Relaxed structures: Cd3HgS3Se

Films of Cd3HgS3Se with (010) faces were cut to different thicknesses. Each has the bulk's composition, and bare surfaces. Indices refer to the conventional cell of the ordered crystal (Cm). The in-plane lattice was held at the bulk's, and all atoms relaxed.

The (010) surface of Cd3HgS3Se (Cm), 4.2 Å film, relaxed in HSE06:
16
Lattice="13.7382 0 0 -0.006 7.295 0 0 0 15.0892" pbc="T T F"
Se 4.368 1.229 6.117
S 11.301 1.181 6.41
S 0.942 6.085 6.437
S 7.868 6.1 6.364
Cd 6.747 0.884 7.068
Hg 3.313 6.391 7.149
Cd 13.619 0.873 7.216
Cd 10.151 6.437 7.231
Hg 10.185 2.743 7.941
Cd 3.285 2.79 7.858
Cd 6.747 4.521 7.874
Cd 13.613 4.532 8.021
S 7.814 2.438 8.652
S 1.002 2.452 8.725
S 4.428 4.828 8.679
Se 11.234 4.876 8.972

The (010) surface of Cd3HgS3Se (Cm), 4.2 Å film, relaxed in PBEsol:
16
Lattice="13.6206 0.0003 0 -0.0057 7.2198 0 0 0 15.0892" pbc="T T F"
Se 4.331 1.197 6.118
S 11.215 1.148 6.383
S 0.935 6.043 6.407
S 7.799 6.061 6.355
Cd 6.681 0.893 7.112
Cd 13.508 0.88 7.236
Hg 3.28 6.296 7.181
Cd 10.063 6.362 7.25
Cd 3.255 2.752 7.839
Hg 10.093 2.687 7.908
Cd 6.694 4.49 7.853
Cd 13.488 4.503 7.978
S 7.748 2.433 8.683
S 0.991 2.451 8.734
S 4.402 4.758 8.706
Se 11.139 4.807 8.971

The (010) surface of Cd3HgS3Se (Cm), 4.2 Å film, relaxed in r2SCAN:
16
Lattice="13.7363 -0.0004 0 -0.0062 7.289 0 0 0 15.0892" pbc="T T F"
Se 4.364 1.233 6.115
S 11.307 1.174 6.38
S 0.947 6.078 6.419
S 7.86 6.097 6.358
Cd 6.737 0.885 7.087
Cd 13.622 0.868 7.217
Hg 3.32 6.381 7.172
Cd 10.143 6.439 7.236
Hg 10.191 2.736 7.917
Cd 3.278 2.795 7.853
Cd 6.75 4.512 7.872
Cd 13.602 4.529 8.002
S 7.818 2.433 8.67
S 0.995 2.453 8.731
S 4.436 4.819 8.709
Se 11.229 4.877 8.975

The (010) surface of Cd3HgS3Se (Cm), 6.3 Å film, relaxed in HSE06:
24
Lattice="13.7382 0 0 -0.006 7.295 0 0 0 17.1784" pbc="T T F"
Se 4.331 1.495 6.257
S 11.212 1.296 6.365
S 0.909 5.892 6.414
S 7.727 5.96 6.412
Cd 10.089 6.44 6.816
Hg 3.227 6.568 6.843
Cd 13.558 0.759 6.867
Cd 6.746 0.866 6.861
S 0.936 2.283 8.589
Hg 10.464 2.297 8.589
S 7.813 2.387 8.589
Cd 3.561 2.554 8.589
Cd 0.227 4.754 8.589
Cd 6.969 4.846 8.589
Se 11.261 4.876 8.589
S 4.359 4.993 8.589
Cd 13.558 0.759 10.312
Cd 6.746 0.866 10.318
Hg 3.227 6.568 10.335
Cd 10.089 6.44 10.362
S 11.212 1.296 10.813
S 0.909 5.892 10.765
S 7.727 5.96 10.766
Se 4.331 1.495 10.921

The (010) surface of Cd3HgS3Se (Cm), 6.3 Å film, relaxed in PBEsol:
24
Lattice="13.6206 0.0003 0 -0.0057 7.2198 0 0 0 17.1784" pbc="T T F"
Se 4.295 1.501 6.264
S 11.124 1.301 6.36
S 0.906 5.808 6.418
S 7.658 5.893 6.417
Cd 13.432 0.718 6.917
Cd 6.675 0.847 6.914
Cd 9.991 6.405 6.872
Hg 3.2 6.512 6.892
Hg 10.378 2.248 8.589
S 0.932 2.261 8.589
S 7.758 2.382 8.589
Cd 3.527 2.508 8.589
Cd 0.231 4.712 8.589
Cd 6.916 4.815 8.589
Se 11.172 4.819 8.589
S 4.333 4.926 8.589
Cd 13.432 0.718 10.262
Cd 6.675 0.847 10.265
Cd 9.991 6.405 10.306
Hg 3.2 6.512 10.286
S 11.124 1.301 10.818
S 0.906 5.808 10.761
S 7.658 5.893 10.762
Se 4.295 1.501 10.914

The (010) surface of Cd3HgS3Se (Cm), 6.3 Å film, relaxed in r2SCAN:
24
Lattice="13.7363 -0.0004 0 -0.0062 7.289 0 0 0 17.1784" pbc="T T F"
S 11.215 1.303 6.345
Se 4.338 1.523 6.254
S 0.911 5.86 6.408
S 7.722 5.947 6.409
Cd 10.076 6.453 6.84
Cd 13.546 0.724 6.884
Cd 6.736 0.853 6.885
Hg 3.213 6.6 6.854
S 0.941 2.261 8.589
Hg 10.485 2.277 8.589
S 7.822 2.388 8.589
Cd 3.563 2.564 8.589
Cd 0.24 4.733 8.589
Cd 6.964 4.839 8.589
Se 11.271 4.878 8.589
S 4.362 4.999 8.589
Cd 13.546 0.724 10.294
Cd 6.736 0.853 10.294
Cd 10.076 6.453 10.338
Hg 3.213 6.6 10.324
S 11.215 1.303 10.833
S 0.911 5.86 10.771
S 7.722 5.947 10.77
Se 4.338 1.523 10.924

The (010) surface of Cd3HgS3Se (Cm), 8.4 Å film, relaxed in HSE06:
32
Lattice="13.7382 0 0 -0.006 7.295 0 0 0 19.2675" pbc="T T F"
Se 4.305 1.378 6.13
S 11.214 1.267 6.341
S 0.903 5.981 6.4
S 7.724 6.008 6.394
Cd 13.543 0.805 6.998
Cd 6.684 0.871 6.955
Hg 3.257 6.482 6.967
Cd 10.06 6.468 6.952
Cd 3.471 2.511 8.35
Hg 10.366 2.397 8.408
Cd 0.156 4.805 8.479
Cd 6.939 4.825 8.465
S 0.907 2.37 8.629
S 7.776 2.395 8.627
S 4.35 4.896 8.614
Se 11.223 4.902 8.691
Se 4.357 1.254 10.576
S 0.903 6.043 10.641
S 7.773 6.018 10.638
S 11.222 1.248 10.654
Cd 0.073 1.178 10.803
Cd 7.028 1.157 10.788
Hg 3.494 6.044 10.86
Cd 10.337 6.158 10.918
Cd 3.194 2.82 12.315
Hg 10.129 2.834 12.301
Cd 6.671 4.453 12.27
Cd 13.55 4.518 12.312
S 7.775 2.334 12.867
S 0.858 2.36 12.874
S 4.342 4.915 12.926
Se 11.171 5.025 13.138

The (010) surface of Cd3HgS3Se (Cm), 8.4 Å film, relaxed in PBEsol:
32
Lattice="13.6206 0.0003 0 -0.0057 7.2198 0 0 0 19.2675" pbc="T T F"
Se 4.273 1.379 6.141
S 11.122 1.263 6.353
S 0.897 5.91 6.411
S 7.655 5.944 6.419
Cd 6.61 0.851 7.024
Hg 3.229 6.43 7.017
Cd 9.96 6.43 7.025
Cd 13.414 0.773 7.058
Hg 10.277 2.342 8.434
Cd 3.445 2.469 8.36
Cd 0.156 4.766 8.487
Cd 6.888 4.791 8.489
S 0.906 2.354 8.635
S 7.712 2.382 8.65
S 4.324 4.834 8.623
Se 11.132 4.843 8.709
Se 4.324 1.233 10.559
S 11.138 1.224 10.644
S 0.898 5.992 10.618
S 7.713 5.964 10.632
Cd 0.081 1.181 10.778
Cd 6.969 1.156 10.78
Hg 3.464 5.952 10.833
Cd 10.253 6.079 10.908
Cd 3.153 2.82 12.243
Cd 6.601 4.383 12.21
Cd 13.418 4.461 12.243
Hg 10.042 2.821 12.251
S 0.847 2.334 12.849
S 7.71 2.301 12.857
S 4.309 4.873 12.915
Se 11.08 4.989 13.127

The (010) surface of Cd3HgS3Se (Cm), 8.4 Å film, relaxed in r2SCAN:
32
Lattice="13.7363 -0.0004 0 -0.0062 7.289 0 0 0 19.2675" pbc="T T F"
Se 4.306 1.392 6.12
S 11.218 1.266 6.321
S 0.906 5.966 6.392
S 7.719 6.001 6.398
Cd 13.532 0.781 7.022
Cd 6.666 0.859 6.987
Hg 3.256 6.497 6.994
Cd 10.046 6.483 6.99
Cd 3.469 2.507 8.345
Hg 10.371 2.389 8.395
Cd 0.163 4.799 8.477
Cd 6.94 4.821 8.471
S 0.909 2.366 8.63
S 7.776 2.395 8.636
S 4.356 4.887 8.624
Se 11.229 4.901 8.701
S 11.227 1.242 10.644
Se 4.364 1.257 10.566
S 0.905 6.039 10.631
S 7.774 6.01 10.638
Cd 0.075 1.177 10.797
Cd 7.034 1.155 10.79
Hg 3.5 6.033 10.873
Cd 10.334 6.151 10.922
Cd 6.661 4.426 12.245
Cd 3.181 2.839 12.277
Hg 10.128 2.852 12.274
Cd 13.531 4.503 12.28
S 7.777 2.321 12.875
S 0.854 2.357 12.87
S 4.347 4.911 12.947
Se 11.171 5.036 13.147

The (010) surface of Cd3HgS3Se (Cm), 10.4 Å film, relaxed in HSE06:
40
Lattice="13.7382 0 0 -0.006 7.295 0 0 0 21.3567" pbc="T T F"
Se 4.293 1.442 6.175
S 11.183 1.286 6.333
S 0.874 5.943 6.418
S 7.673 5.997 6.402
Cd 10.025 6.47 6.841
Cd 13.505 0.777 6.949
Cd 6.675 0.878 6.938
Hg 3.203 6.545 6.896
Cd 3.472 2.516 8.446
Hg 10.388 2.333 8.489
Cd 0.155 4.801 8.548
S 4.342 4.919 8.537
Cd 6.935 4.853 8.532
Se 11.219 4.867 8.526
S 0.895 2.356 8.572
S 7.783 2.422 8.582
Cd 0.077 1.161 10.678
Cd 6.997 1.208 10.678
S 11.222 1.202 10.678
Se 4.329 1.302 10.678
S 0.91 6.021 10.678
Hg 3.507 6.049 10.678
S 7.742 6.053 10.678
Cd 10.306 6.097 10.678
S 0.895 2.356 12.784
S 7.783 2.422 12.774
Cd 0.155 4.801 12.809
S 4.342 4.919 12.819
Cd 6.935 4.853 12.825
Se 11.219 4.867 12.83
Hg 10.388 2.333 12.868
Cd 3.472 2.516 12.91
Cd 13.505 0.777 14.408
Cd 6.675 0.878 14.419
Hg 3.203 6.545 14.461
Cd 10.025 6.47 14.516
S 0.874 5.943 14.939
S 11.183 1.286 15.024
S 7.673 5.997 14.955
Se 4.293 1.442 15.182

The (010) surface of Cd3HgS3Se (Cm), 10.4 Å film, relaxed in PBEsol:
40
Lattice="13.6206 0.0003 0 -0.0057 7.2198 0 0 0 21.3567" pbc="T T F"
Se 4.258 1.445 6.204
S 11.095 1.287 6.35
S 0.869 5.863 6.448
S 7.599 5.933 6.434
Cd 9.921 6.44 6.92
Cd 13.376 0.737 7.025
Cd 6.601 0.859 7.019
Hg 3.175 6.493 6.965
Hg 10.301 2.289 8.513
Cd 3.437 2.479 8.468
Se 11.127 4.813 8.545
S 0.889 2.333 8.595
S 7.724 2.412 8.61
Cd 0.155 4.756 8.573
Cd 6.879 4.816 8.56
S 4.315 4.855 8.558
Cd 0.082 1.147 10.678
Cd 6.939 1.2 10.678
S 11.137 1.184 10.678
Se 4.296 1.292 10.678
S 0.906 5.957 10.678
Hg 3.481 5.98 10.678
S 7.682 5.997 10.678
Cd 10.223 6.028 10.678
S 7.724 2.412 12.746
S 0.889 2.333 12.761
Hg 10.301 2.289 12.844
Cd 0.155 4.756 12.783
Cd 6.879 4.816 12.797
Se 11.127 4.813 12.812
S 4.315 4.855 12.798
Cd 3.437 2.479 12.889
Cd 13.376 0.737 14.331
Cd 6.601 0.859 14.337
Cd 9.921 6.44 14.436
Hg 3.175 6.493 14.391
S 0.869 5.863 14.909
S 7.599 5.933 14.923
S 11.095 1.287 15.007
Se 4.258 1.445 15.153

The (010) surface of Cd3HgS3Se (Cm), 10.4 Å film, relaxed in r2SCAN:
40
Lattice="13.7363 -0.0004 0 -0.0062 7.289 0 0 0 21.3567" pbc="T T F"
Se 4.3 1.47 6.174
S 11.184 1.291 6.314
S 0.869 5.914 6.416
S 7.664 5.986 6.403
Cd 10.007 6.489 6.871
Hg 3.182 6.583 6.903
Cd 13.488 0.744 6.976
Cd 6.662 0.863 6.972
Hg 10.399 2.319 8.49
Cd 3.472 2.521 8.453
Cd 6.931 4.849 8.539
S 4.345 4.92 8.527
Se 11.224 4.867 8.524
S 0.897 2.341 8.573
S 7.788 2.425 8.587
Cd 0.162 4.786 8.559
Cd 0.085 1.15 10.678
Cd 7.002 1.21 10.678
S 11.232 1.19 10.678
Se 4.335 1.311 10.678
S 0.916 6.008 10.678
Hg 3.525 6.037 10.678
S 7.742 6.05 10.678
Cd 10.305 6.081 10.678
S 0.897 2.341 12.784
S 7.788 2.425 12.77
Cd 0.162 4.786 12.798
Cd 6.931 4.849 12.817
S 4.345 4.92 12.83
Se 11.224 4.867 12.833
Hg 10.399 2.319 12.867
Cd 3.472 2.521 12.904
Cd 13.488 0.744 14.381
Cd 6.662 0.863 14.385
Cd 10.007 6.489 14.486
Hg 3.182 6.583 14.454
S 0.869 5.914 14.94
S 11.184 1.291 15.042
S 7.664 5.986 14.954
Se 4.3 1.47 15.183
